Na4MnSiF12 (R-3m)

The starting structure is that of K2MnF6 (Fm-3m), with half of the Mn replaced by Si and K replaced by Na in one ordered arrangement.

The geometry is from PBEsol (GPAW, 600 eV cutoff) under symmetry constraints. Values from the machine-learned potential MACE-MPA-0 follow a separate relaxation.

Computing times, on virtual CPUs of a shared server
Method | k-points | One run
PBEsol (GPAW) | 7×7×7 | 8 min on 8 CPUs
MACE-MPA-0 | n/a | under 1 s on 1 CPU
One run is the wall time to compute the 18-atom cell from scratch, at fixed geometry with those k-points, plus any analysis of its bands, orbitals and charges, which differs between methods.

A machine-learned potential finds that this structure, once disturbed, distorts and gains at least 57 meV per atom. The formation energy's elemental references include antiferromagnetic fcc Mn. The spins were started parallel, and another order may lie lower.

The crystal is trigonal, R-3m (No. 166, hexagonal axes), with a = 5.368 Å, c = 26.310 Å. Its sites are F 18h (0.0330, 0.5165, 0.1292), 18h (0.3172, 0.1586, 0.0399); Na 6c (0, 0, 0.3760), 6c (0, 0, 0.1257); Si 3b (0, 0, 1/2); Mn 3a (0, 0, 0). Mn has 6 F at 1.81 Å; Si has 6 F at 1.71 Å.

Method | Band gap (eV) | Formation energy (eV/atom) | Spin moment per atom (μB) | Volume per atom (Å³)
PBEsol | 2.51 | −2.779 | 0.17 | 12.16
MACE-MPA-0 | n/a | n/a | n/a | 13.03

In PBEsol the valence edge is mainly Mn d and F p; the conduction edge is mainly Mn d.

At 0 K, MACE-MPA-0 finds it unstable, with imaginary vibration at the zone centre (down to 115i cm⁻¹).